Relaxed structures: Nb9Pd26Au

A second Au atom was put on Pd sites at different distances from the first, in Au-doped NbPd3. All runs used one cell of 36 atoms, in which the atoms and the lattice relaxed.

Nb9Pd26Au (I4/mmm), relaxed in r2SCAN:
{"group": "I4/mmm", "cell": {"a": 11.725, "c": 8.032}, "sites": [["Au", "2b", 0, 0, 0.5], ["Nb", "2a", 0, 0, 0], ["Nb", "8h", 0.1698, 0.1698, 0.5], ["Nb", "8i", 0, 0.3336, 0], ["Pd", "4d", 0, 0.5, 0.25], ["Pd", "8h", 0.1663, 0.1663, 0], ["Pd", "8j", 0, 0.3335, 0.5], ["Pd", "16k", 0.1666, 0.3334, 0.25], ["Pd", "16n", 0, 0.1676, 0.2491]]}

Nb9Pd26Au (I4/mmm), relaxed in PBEsol:
{"group": "I4/mmm", "cell": {"a": 11.653, "c": 7.971}, "sites": [["Au", "2b", 0, 0, 0.5], ["Nb", "2a", 0, 0, 0], ["Nb", "8h", 0.1697, 0.1697, 0.5], ["Nb", "8i", 0, 0.3336, 0], ["Pd", "4d", 0, 0.5, 0.25], ["Pd", "8h", 0.1663, 0.1663, 0], ["Pd", "8j", 0, 0.3334, 0.5], ["Pd", "16k", 0.1666, 0.3334, 0.25], ["Pd", "16n", 0, 0.1675, 0.2492]]}

Nb9Pd25Au2 (Cm), close pair, relaxed in r2SCAN:
{"group": "Cm", "cell": {"a": 14.234, "b": 11.721, "c": 8.069, "beta": 124.52}, "sites": [["Au", "2a", 0.1681, 0, 0.9193], ["Au", "2a", 0.4993, 0.5, 0.4973], ["Nb", "2a", 0.1663, 0.5, 0.6662], ["Nb", "2a", 0.3367, 0, 0.3413], ["Nb", "2a", 0.4971, 0.5, 0.0016], ["Nb", "4b", 0.0002, 0.3337, 0.0002], ["Nb", "4b", 0.1696, 0.1721, 0.6657], ["Nb", "4b", 0.3299, 0.3303, 0.3299], ["Pd", "2a", 0.0002, 0.5, 0.2502], ["Pd", "2a", 0.0003, 0.5, 0.7506], ["Pd", "2a", 0.1665, 0.5, 0.1664], ["Pd", "2a", 0.1677, 0, 0.4167], ["Pd", "2a", 0.3319, 0.5, 0.0809], ["Pd", "2a", 0.3322, 0.5, 0.5831], ["Pd", "2a", 0.3338, 0, 0.8324], ["Pd", "4b", 0.0001, 0.3333, 0.5001], ["Pd", "4b", 0.1663, 0.1664, 0.1678], ["Pd", "4b", 0.1666, 0.3334, 0.9166], ["Pd", "4b", 0.1666, 0.3336, 0.4162], ["Pd", "4b", 0.3337, 0.3337, 0.8336], ["Pd", "4b", 0.3339, 0.167, 0.0839], ["Pd", "4b", 0.3339, 0.167, 0.5839], ["Pd", "4b", 0.4996, 0.332, 0.2484], ["Pd", "4b", 0.4997, 0.3324, 0.7508]]}

Nb9Pd25Au2 (Cm), close pair, relaxed in PBEsol:
{"group": "Cm", "cell": {"a": 14.14, "b": 11.652, "c": 8.005, "beta": 124.47}, "sites": [["Au", "2a", 0.168, 0, 0.9191], ["Au", "2a", 0.4994, 0.5, 0.4972], ["Nb", "2a", 0.1664, 0.5, 0.6663], ["Nb", "2a", 0.3365, 0, 0.3409], ["Nb", "2a", 0.4972, 0.5, 0.0016], ["Nb", "4b", 0.0002, 0.3337, 0.0002], ["Nb", "4b", 0.1695, 0.1719, 0.6657], ["Nb", "4b", 0.33, 0.3304, 0.33], ["Pd", "2a", 0.0001, 0.5, 0.2501], ["Pd", "2a", 0.0003, 0.5, 0.7506], ["Pd", "2a", 0.1665, 0.5, 0.1665], ["Pd", "2a", 0.1676, 0, 0.4168], ["Pd", "2a", 0.332, 0.5, 0.0811], ["Pd", "2a", 0.3324, 0.5, 0.5831], ["Pd", "2a", 0.3338, 0, 0.8322], ["Pd", "4b", 0.0001, 0.3333, 0.5001], ["Pd", "4b", 0.1663, 0.1664, 0.1678], ["Pd", "4b", 0.1666, 0.3334, 0.9166], ["Pd", "4b", 0.1666, 0.3336, 0.4162], ["Pd", "4b", 0.3337, 0.3337, 0.8337], ["Pd", "4b", 0.3338, 0.1669, 0.0838], ["Pd", "4b", 0.3339, 0.167, 0.5839], ["Pd", "4b", 0.4996, 0.332, 0.2486], ["Pd", "4b", 0.4997, 0.3325, 0.7506]]}

Nb9Pd25Au2 (Immm), middle pair, relaxed in r2SCAN:
{"group": "Immm", "cell": {"a": 8.037, "b": 11.739, "c": 11.757}, "sites": [["Au", "4h", 0, 0.1662, 0.5], ["Nb", "2a", 0, 0, 0], ["Nb", "4g", 0, 0.3332, 0], ["Nb", "4i", 0, 0, 0.3266], ["Nb", "8l", 0, 0.3363, 0.3306], ["Pd", "2b", 0, 0.5, 0.5], ["Pd", "4f", 0.2475, 0.5, 0], ["Pd", "4j", 0, 0.5, 0.1662], ["Pd", "8l", 0, 0.1671, 0.166], ["Pd", "8m", 0.2499, 0.5, 0.3337], ["Pd", "8n", 0.2492, 0.166, 0], ["Pd", "16o", 0.2492, 0.3333, 0.1676]]}

Nb9Pd25Au2 (Immm), middle pair, relaxed in PBEsol:
{"group": "Immm", "cell": {"a": 7.977, "b": 11.667, "c": 11.682}, "sites": [["Au", "4h", 0, 0.1663, 0.5], ["Nb", "2a", 0, 0, 0], ["Nb", "4g", 0, 0.3332, 0], ["Nb", "4i", 0, 0, 0.3269], ["Nb", "8l", 0, 0.3362, 0.3307], ["Pd", "2b", 0, 0.5, 0.5], ["Pd", "4f", 0.248, 0.5, 0], ["Pd", "4j", 0, 0.5, 0.1661], ["Pd", "8l", 0, 0.1671, 0.166], ["Pd", "8m", 0.2499, 0.5, 0.3337], ["Pd", "8n", 0.2493, 0.166, 0], ["Pd", "16o", 0.2493, 0.3333, 0.1675]]}

Nb9Pd25Au2 (C2), far pair, relaxed in r2SCAN:
{"group": "C2", "cell": {"a": 8.069, "b": 16.579, "c": 9.219, "beta": 115.94}, "sites": [["Au", "2a", 0, 0.5001, 0], ["Au", "2b", 0, 0.5835, 0.5], ["Nb", "2a", 0, 0.3303, 0], ["Nb", "2a", 0, 0.67, 0], ["Nb", "2a", 0, 0.9999, 0], ["Nb", "4c", 0.1611, 0.1681, 0.3309], ["Nb", "4c", 0.1666, 0.8331, 0.3331], ["Nb", "4c", 0.1734, 0.4985, 0.3372], ["Pd", "2a", 0, 0.1663, 0], ["Pd", "2a", 0, 0.8338, 0], ["Pd", "2b", 0, 0.0834, 0.5], ["Pd", "2b", 0, 0.2504, 0.5], ["Pd", "2b", 0, 0.4163, 0.5], ["Pd", "2b", 0, 0.7504, 0.5], ["Pd", "2b", 0, 0.916, 0.5], ["Pd", "4c", 0.1648, 0.9999, 0.3324], ["Pd", "4c", 0.1651, 0.9161, 0.8326], ["Pd", "4c", 0.1656, 0.0838, 0.8332], ["Pd", "4c", 0.1666, 0.3332, 0.3334], ["Pd", "4c", 0.1666, 0.7501, 0.8333], ["Pd", "4c", 0.1671, 0.2501, 0.8334], ["Pd", "4c", 0.1673, 0.4162, 0.8326], ["Pd", "4c", 0.1677, 0.5838, 0.8332], ["Pd", "4c", 0.168, 0.6668, 0.3332]]}

Nb9Pd25Au2 (C2), far pair, relaxed in PBEsol:
{"group": "C2", "cell": {"a": 8.004, "b": 16.481, "c": 9.16, "beta": 115.89}, "sites": [["Au", "2a", 0, 0.5001, 0], ["Au", "2b", 0, 0.5835, 0.5], ["Nb", "2a", 0, 0.3304, 0], ["Nb", "2a", 0, 0.6699, 0], ["Nb", "2a", 0, 0.9999, 0], ["Nb", "4c", 0.1613, 0.1681, 0.331], ["Nb", "4c", 0.1667, 0.8332, 0.3332], ["Nb", "4c", 0.1731, 0.4985, 0.3371], ["Pd", "2a", 0, 0.1663, 0], ["Pd", "2a", 0, 0.8338, 0], ["Pd", "2b", 0, 0.0834, 0.5], ["Pd", "2b", 0, 0.2504, 0.5], ["Pd", "2b", 0, 0.4164, 0.5], ["Pd", "2b", 0, 0.7503, 0.5], ["Pd", "2b", 0, 0.9161, 0.5], ["Pd", "4c", 0.1647, 0.9999, 0.3323], ["Pd", "4c", 0.1653, 0.9161, 0.8327], ["Pd", "4c", 0.1658, 0.0838, 0.8333], ["Pd", "4c", 0.1666, 0.7501, 0.8333], ["Pd", "4c", 0.1666, 0.3333, 0.3334], ["Pd", "4c", 0.1671, 0.2501, 0.8334], ["Pd", "4c", 0.1672, 0.4162, 0.8326], ["Pd", "4c", 0.1675, 0.5838, 0.8331], ["Pd", "4c", 0.1681, 0.6668, 0.3332]]}
